Computed properties of Ti4ZnRh (P4/mmm)

Ti4ZnRh was built from Ti2Rh (I4/mmm) by making a 1 + 1 superlattice of Rh and Zn (001) planes.

Structure relaxed by r2SCAN in the program VASP. Also run on that structure: the hybrid HSE06 (VASP) and all-electron PBEsol+SOC (FLEUR). Relaxed separately: PBEsol (VASP).

Computing times, on virtual CPUs of a shared Intel Xeon server
Method | k-points | One run
r2SCAN (VASP) | 12×12×4 | not given
r2SCAN (GPAW) | 12×12×4 | 2.5 min on 8 CPUs
PBEsol (VASP) | 12×12×4 | not given
PBEsol+SOC (FLEUR) | 12×12×4 | not given
v2-sregTM (VASP) | 12×12×4 | not given
SCAN (GPAW) | 12×12×4 | 2.7 min on 8 CPUs
HSE06 (VASP) | 12×12×4 | not given
One run is the wall time to compute the 6-atom cell from scratch, at fixed geometry with those k-points, plus any analysis of its bands, orbitals and charges, which differs between methods. HSE06 (VASP) takes its exact exchange from every second k-point along each axis.

HSE06 tends to make a metal's bands too wide and its moments too large, so a GGA is often nearer to measurement. The density of states is a broadened average over interpolated bands, and can be 20% or more from the value at the Fermi level itself.

The crystal is tetragonal (P4/mmm). Its primitive cell in extended XYZ format, in Å:
6
Lattice="3.0532 0 0 0 3.0532 0 0 0 10.0885" pbc="T T T"
Ti 0 0 3.453
Ti 1.527 1.527 8.406
Ti 1.527 1.527 1.683
Ti 0 0 6.635
Zn 0 0 0
Rh 1.527 1.527 5.044

Property | Method and value
Formation energy (eV/atom) | r2SCAN gives −0.436, PBEsol gives −0.399
Volume per atom (Å³) | r2SCAN gives 15.67, PBEsol gives 15.25
Density of states within 0.4 eV of E_F (states/eV per atom) | r2SCAN gives 0.64, HSE06 gives 0.41, PBEsol gives 0.73, PBEsol+SOC gives 0.75

It has no band gap in r2SCAN, and the states at the Fermi level are mainly Ti d. It has none in HSE06 either.

At 0 K, the machine-learned potential PET-MAD-S 1.6 finds no imaginary vibration in a supercell of 24 atoms.